Relaxed structures: ZnS

In ZnS, every Zn atom was replaced by Mg, Cd or Hg. Each began in the structure of ZnS, and the atoms and the lattice relaxed within its symmetry.

ZnS (P63mc), relaxed in PBE (Quantum ESPRESSO):
{"group": "P6_3mc", "cell": {"a": 3.845, "c": 18.862}, "sites": [["S", "2a", 0, 0, 0.1251], ["S", "2b", "1/3", "2/3", 0.2916], ["S", "2b", "1/3", "2/3", 0.9582], ["Zn", "2a", 0, 0, 0], ["Zn", "2b", "1/3", "2/3", 0.1668], ["Zn", "2b", "1/3", "2/3", 0.8333]]}
